Relaxed structures: ZrSnTe4

Biaxial strain was applied to a sheet of ZrSnTe4 in its plane. Positive strain is tensile. Only the atoms relaxed in the strained cells.

A sheet of ZrSnTe4, +0.8% biaxial strain in its plane, relaxed in PBEsol (VASP):
6
Lattice="7.1939 0 0 0 3.9428 0 0 0 16.3745" pbc="T T F"
Te 2.298 0 6.434
Te 6.049 1.971 6.415
Zr 0 0 8.187
Sn 3.597 1.971 8.187
Te 4.895 0 9.94
Te 1.145 1.971 9.96

A sheet of ZrSnTe4, +1.6% biaxial strain in its plane, relaxed in PBEsol (VASP):
6
Lattice="7.251 0 0 0 3.9741 0 0 0 16.3745" pbc="T T F"
Te 2.316 0 6.449
Te 6.099 1.987 6.428
Zr 0 0 8.187
Sn 3.626 1.987 8.187
Te 4.935 0 9.926
Te 1.152 1.987 9.946

A sheet of ZrSnTe4, +3.2% biaxial strain in its plane, relaxed in PBEsol (VASP):
6
Lattice="7.3652 0 0 0 4.0367 0 0 0 16.3745" pbc="T T F"
Te 2.351 0 6.478
Te 6.201 2.018 6.456
Zr 0 0 8.187
Sn 3.683 2.018 8.187
Te 5.014 0 9.897
Te 1.164 2.018 9.919
